Relaxed structures: Pd5In6

One point defect at a time was put into Pd5In6: Pd vacancy (site 2 of 3); In vacancy (12-fold site); In vacancy (13-fold site). The perfect cell has 33 atoms. Its lattice was held, and the atoms relaxed.

Pd5In6 (C2/m), relaxed in r2SCAN+D3(BJ)-ATM:
{"group": "C2/m", "cell": {"a": 7.981, "b": 13.529, "c": 4.552, "beta": 124.77}, "sites": [["In", "4i", 0.2377, 0.5, 0.2381], ["In", "8j", 0.244, 0.3387, 0.7442], ["Pd", "2a", 0, 0, 0], ["Pd", "4g", 0, 0.3296, 0], ["Pd", "4h", 0, 0.1687, 0.5]]}

A neutral Pd vacancy (site 2 of 3) in Pd5In6 (C2/m), 33-atom cell, relaxed in r2SCAN:
32
Lattice="-2.285 3.2913 -6.7861 -2.285 3.2913 6.7861 9.14 6.5826 0" pbc="T T T"
Pd -0.007 3.293 -4.526
Pd 4.551 6.545 -4.485
Pd 0 6.583 -4.476
Pd 4.57 9.874 -4.504
Pd -2.263 3.319 -2.295
Pd 2.28 6.578 -2.278
Pd 6.855 6.583 -2.26
In 0.044 1.73 -2.197
In 0.051 4.874 -2.196
In 4.584 8.262 -2.204
In 4.556 11.485 -2.204
In 2.292 1.785 -0.059
In 2.278 4.798 -0.059
Pd 0.031 0.028 -0.008
In -2.292 4.868 -0.001
Pd 0 6.583 0.012
Pd 4.539 6.555 -0.008
In 2.292 8.297 -0.001
In 6.846 8.302 0.003
In 2.294 11.445 0.003
In 0.001 1.685 2.198
In 4.569 4.897 2.198
In 4.584 8.271 2.202
In 4.556 11.477 2.202
Pd -2.266 3.329 2.301
In 0.013 4.953 2.262
Pd 2.292 6.58 2.26
In -0.013 8.212 2.262
Pd 0.005 3.296 4.508
Pd 4.548 6.555 4.491
In 2.234 5 4.59
In 2.241 8.144 4.589

A neutral Pd vacancy (site 2 of 3) in Pd5In6 (C2/m), 33-atom cell, relaxed in PBEsol:
32
Lattice="-2.2707 3.2715 -6.7393 -2.2707 3.2715 6.7393 9.0832 6.5432 0" pbc="T T T"
Pd -0.016 3.273 -4.509
Pd 4.542 9.815 -4.481
Pd 0 6.543 -4.426
Pd 4.521 6.501 -4.436
Pd -2.247 3.3 -2.296
Pd -2.263 6.535 -2.255
Pd 2.263 6.551 -2.255
In 0.051 1.729 -2.177
In 0.059 4.834 -2.177
Pd 6.812 6.543 -2.236
In 4.556 8.218 -2.186
In 4.527 11.411 -2.186
In 2.281 1.781 -0.057
In 2.26 4.762 -0.057
In -2.272 4.83 -0.001
Pd 0 6.543 0.008
Pd 4.509 6.516 -0.012
In 2.272 8.256 -0.001
In 6.805 8.26 0.002
In 2.279 11.369 0.002
In 0 1.683 2.174
In 4.542 4.86 2.174
Pd 2.287 6.541 2.231
In 4.558 8.227 2.181
In 4.526 11.403 2.181
Pd -2.25 3.314 2.303
In 0.015 4.927 2.252
In -0.014 8.159 2.252
Pd 4.518 6.515 4.443
In 2.212 4.981 4.562
In 2.22 8.086 4.562
Pd -2.238 3.299 6.727

A neutral Pd vacancy (site 2 of 3) in Pd5In6 (C2/m), 33-atom cell, relaxed in r2SCAN+D3(BJ)-ATM:
32
Lattice="-2.2759 3.2781 -6.7646 -2.2759 3.2781 6.7646 9.1037 6.5562 0" pbc="T T T"
Pd -0.008 3.281 -4.515
Pd 4.532 6.521 -4.466
Pd 0 6.556 -4.452
Pd 4.552 9.834 -4.492
Pd -2.254 3.304 -2.294
Pd 2.268 6.558 -2.269
Pd 6.828 6.556 -2.254
In 0.05 1.727 -2.187
In 0.058 4.845 -2.184
In 4.566 8.233 -2.194
In 4.538 11.436 -2.194
In 2.283 1.783 -0.059
In 2.269 4.773 -0.059
In -2.28 4.843 -0.001
Pd 4.521 6.531 -0.009
Pd 0 6.556 0.011
In 2.28 8.27 -0.001
In 6.82 8.271 0.001
In 2.284 11.398 0.001
In 0.001 1.681 2.186
In 4.55 4.875 2.186
Pd 2.284 6.553 2.249
In 4.566 8.241 2.191
In 4.538 11.428 2.191
Pd -2.256 3.314 2.299
In 0.013 4.933 2.257
In -0.013 8.18 2.257
Pd 0.008 3.276 4.496
Pd 4.53 6.53 4.471
In 2.218 4.989 4.581
In 2.226 8.107 4.578
Pd -2.245 3.303 6.756

A neutral In vacancy (12-fold site) in Pd5In6 (C2/m), 33-atom cell, relaxed in r2SCAN:
32
Lattice="-2.285 3.2913 -6.7861 -2.285 3.2913 6.7861 9.14 6.5826 0" pbc="T T T"
In 2.448 8.127 -4.787
Pd 0.041 6.614 -4.479
Pd 4.567 6.447 -4.336
Pd -2.321 6.542 -2.261
Pd 2.301 6.585 -2.281
Pd 6.86 6.66 -2.325
Pd 6.839 9.888 -2.312
In 0.001 1.705 -2.218
In 0.003 4.898 -2.211
In -0.007 8.235 -2.216
In 4.583 8.278 -2.212
In 4.422 11.465 -2.061
Pd 0.076 0.086 0
In 2.317 1.752 0
In -2.288 4.823 0
In 2.269 4.877 0
Pd 0.015 6.58 0
Pd 4.441 6.673 0
In 6.852 8.212 0
In 2.246 8.481 0
In 4.422 11.465 2.061
In 0.001 1.705 2.218
In 0.003 4.898 2.211
In -0.007 8.235 2.216
In 4.583 8.278 2.212
Pd -2.321 6.542 2.261
Pd 2.301 6.585 2.281
Pd 6.86 6.66 2.325
Pd 6.839 9.888 2.312
Pd 4.567 6.447 4.336
Pd 0.041 6.614 4.479
In 2.448 8.127 4.787

A neutral In vacancy (12-fold site) in Pd5In6 (C2/m), 33-atom cell, relaxed in PBEsol:
32
Lattice="-2.2707 3.2715 -6.7393 -2.2707 3.2715 6.7393 9.0832 6.5432 0" pbc="T T T"
In 2.452 8.065 -4.781
Pd 0.05 6.586 -4.439
Pd 4.54 6.387 -4.276
Pd 2.289 6.549 -2.256
Pd 6.822 6.625 -2.301
Pd 6.794 9.829 -2.318
In 0.005 1.708 -2.196
In 0.002 4.867 -2.199
Pd -2.315 6.495 -2.232
In -0.011 8.187 -2.198
In 4.557 8.229 -2.199
In 4.386 11.384 -2.036
Pd 0.071 0.085 0
In 2.303 1.75 0
In -2.271 4.783 0
In 2.249 4.848 0
Pd 0.013 6.539 0
Pd 4.398 6.644 0
In 6.804 8.172 0
In 2.227 8.456 0
In 4.386 11.384 2.036
In 0.005 1.708 2.196
In 0.002 4.867 2.199
Pd -2.315 6.495 2.232
In -0.011 8.187 2.198
In 4.557 8.229 2.199
Pd 2.289 6.549 2.256
Pd 6.822 6.625 2.301
Pd 6.794 9.829 2.318
Pd 4.54 6.387 4.276
Pd 0.05 6.586 4.439
In 2.452 8.065 4.781

A neutral In vacancy (12-fold site) in Pd5In6 (C2/m), 33-atom cell, relaxed in r2SCAN+D3(BJ)-ATM:
32
Lattice="-2.2759 3.2781 -6.7646 -2.2759 3.2781 6.7646 9.1037 6.5562 0" pbc="T T T"
In 2.438 8.088 -4.78
Pd 0.04 6.588 -4.461
Pd 4.55 6.422 -4.318
Pd -2.314 6.517 -2.252
Pd 2.292 6.559 -2.27
Pd 6.834 6.625 -2.306
Pd 6.812 9.851 -2.312
In 0.001 1.702 -2.206
In 0.003 4.878 -2.202
In -0.008 8.204 -2.206
In 4.566 8.246 -2.203
In 4.407 11.412 -2.051
Pd 0.066 0.082 0
In 2.305 1.747 0
In -2.279 4.803 0
In 2.259 4.854 0
Pd 0.016 6.554 0
Pd 4.429 6.647 0
In 6.825 8.192 0
In 2.238 8.458 0
In 4.407 11.412 2.051
In 0.001 1.702 2.206
In 0.003 4.878 2.202
In -0.008 8.204 2.206
In 4.566 8.246 2.203
Pd -2.314 6.517 2.252
Pd 2.292 6.559 2.27
Pd 6.834 6.625 2.306
Pd 6.812 9.851 2.312
Pd 4.55 6.422 4.318
Pd 0.04 6.588 4.461
In 2.438 8.088 4.78

A neutral In vacancy (13-fold site) in Pd5In6 (C2/m), 33-atom cell, relaxed in r2SCAN:
32
Lattice="-2.285 3.2913 -6.7861 -2.285 3.2913 6.7861 9.14 6.5826 0" pbc="T T T"
In 0.157 5.012 -6.681
In 2.29 8.009 -4.587
Pd 4.649 6.639 -4.463
Pd 4.538 9.838 -4.52
In 0.1 4.917 -2.363
Pd -2.273 3.312 -2.323
In 4.484 4.927 -2.316
In 0.01 1.697 -2.179
Pd 2.295 6.665 -2.159
In 4.568 11.475 -2.217
In 4.562 8.285 -2.147
Pd -0.015 6.5 -0.1
In -2.27 4.849 -0.03
In 2.281 4.856 -0.004
Pd 4.576 6.537 0.02
In 6.857 8.308 0
In 2.269 11.431 -0.016
In 2.111 8.309 0.135
In -0.015 1.7 2.169
In -0.018 5.059 2.221
Pd -2.346 6.553 2.235
In 4.582 8.253 2.2
In 4.583 11.489 2.2
Pd -2.267 3.31 2.304
Pd 2.177 3.368 2.306
Pd 2.39 6.526 2.263
Pd -0.007 3.299 4.493
Pd 4.559 6.573 4.498
Pd 4.571 9.863 4.533
In 2.284 4.99 4.588
Pd 0.005 6.539 4.555
Pd -2.275 3.287 6.766

A neutral In vacancy (13-fold site) in Pd5In6 (C2/m), 33-atom cell, relaxed in PBEsol:
32
Lattice="-2.2707 3.2715 -6.7393 -2.2707 3.2715 6.7393 9.0832 6.5432 0" pbc="T T T"
In 0.158 4.993 -6.64
In 2.274 7.954 -4.56
Pd 4.508 9.77 -4.494
Pd 4.619 6.602 -4.416
Pd -2.258 3.289 -2.323
In 0.094 4.884 -2.339
In 4.464 4.895 -2.29
In 0.015 1.697 -2.157
Pd 6.816 6.541 -2.233
In 4.538 11.4 -2.2
Pd 2.279 6.621 -2.138
In 4.532 8.24 -2.121
Pd -0.016 6.464 -0.095
In -2.252 4.81 -0.031
In 2.262 4.82 -0.003
Pd 4.54 6.496 0.024
In 6.814 8.26 0.003
In 2.258 11.357 -0.02
In 2.092 8.267 0.138
In -0.018 1.694 2.147
In -0.017 5.018 2.201
Pd -2.328 6.516 2.212
Pd 2.371 6.486 2.244
In 4.554 8.21 2.18
In 4.556 11.417 2.177
Pd -2.252 3.295 2.305
Pd 2.164 3.345 2.303
Pd 4.528 6.527 4.446
Pd -0.003 3.278 4.47
Pd 0.009 6.512 4.501
In 2.268 4.963 4.56
Pd -2.253 3.268 6.716

A neutral In vacancy (13-fold site) in Pd5In6 (C2/m), 33-atom cell, relaxed in r2SCAN+D3(BJ)-ATM:
32
Lattice="-2.2759 3.2781 -6.7646 -2.2759 3.2781 6.7646 9.1037 6.5562 0" pbc="T T T"
In 0.155 5.001 -6.67
In 2.278 7.979 -4.579
Pd 4.52 9.794 -4.505
Pd 4.623 6.607 -4.445
Pd -2.265 3.293 -2.318
In 0.087 4.895 -2.336
In 4.477 4.907 -2.298
In 0.014 1.697 -2.17
Pd 2.284 6.624 -2.165
Pd 6.832 6.554 -2.248
In 4.548 11.425 -2.207
In 4.541 8.253 -2.137
Pd -0.014 6.481 -0.083
In -2.261 4.824 -0.026
In 2.27 4.833 -0.001
Pd 4.554 6.513 0.02
In 6.831 8.276 0.002
In 2.263 11.383 -0.016
In 2.106 8.28 0.126
In -0.016 1.693 2.16
In -0.014 5.021 2.212
Pd -2.326 6.536 2.228
In 4.563 8.225 2.188
In 4.566 11.442 2.187
Pd -2.259 3.297 2.303
Pd 2.18 3.339 2.305
Pd 2.366 6.511 2.255
Pd -0.007 3.283 4.484
Pd 0.005 6.531 4.519
Pd 4.539 6.545 4.477
In 2.272 4.97 4.575
Pd -2.261 3.275 6.744
